Crystal record: PbSnNF (Pmm2)

The starting structure is that of SnO (P4/nmm), with half of the Sn replaced by Pb and O replaced by equal parts of N and F in one ordered arrangement.

Structure relaxed by rev-vdW-DF2 in the program VASP.

Computing times, on virtual CPUs of a shared server
Method | k-points | One run
rev-vdW-DF2 (VASP) | 9×11×8 | 2 min on 1 CPU
One run is the wall time to compute the 4-atom cell from scratch, at fixed geometry with those k-points, plus any analysis of its bands, orbitals and charges, which differs between methods.

The density of states is a broadened average over interpolated bands, and can be 20% or more from the value at the Fermi level itself. The Fermi velocity is from interpolated bands, which at times puts it 10 to 20% too low.

data_PbSnNF
_symmetry_space_group_name_H-M 'Pmm2'
_symmetry_Int_Tables_number 25
_cell_length_a 3.566
_cell_length_b 4.278
_cell_length_c 4.967
_cell_angle_alpha 90
_cell_angle_beta 90
_cell_angle_gamma 90
loop_
_atom_site_label
_atom_site_fract_x
_atom_site_fract_y
_atom_site_fract_z
N1 0 0 0.0239
F1 0.5 0.5 0.9208
Sn1 0.5 0 0.7738
Pb1 0 0.5 0.2815

Property | rev-vdW-DF2
Formation energy (eV/atom) | −0.654
Volume per atom (Å³) | 18.94
Density of states at E_F (states/eV per atom) | 0.21
Highest phonon at Γ (cm⁻¹) | 467
Mean Fermi velocity (10⁵ m/s) | 4.2

It has no band gap in rev-vdW-DF2.

At 0 K, rev-vdW-DF2 finds no imaginary vibration at the zone centre.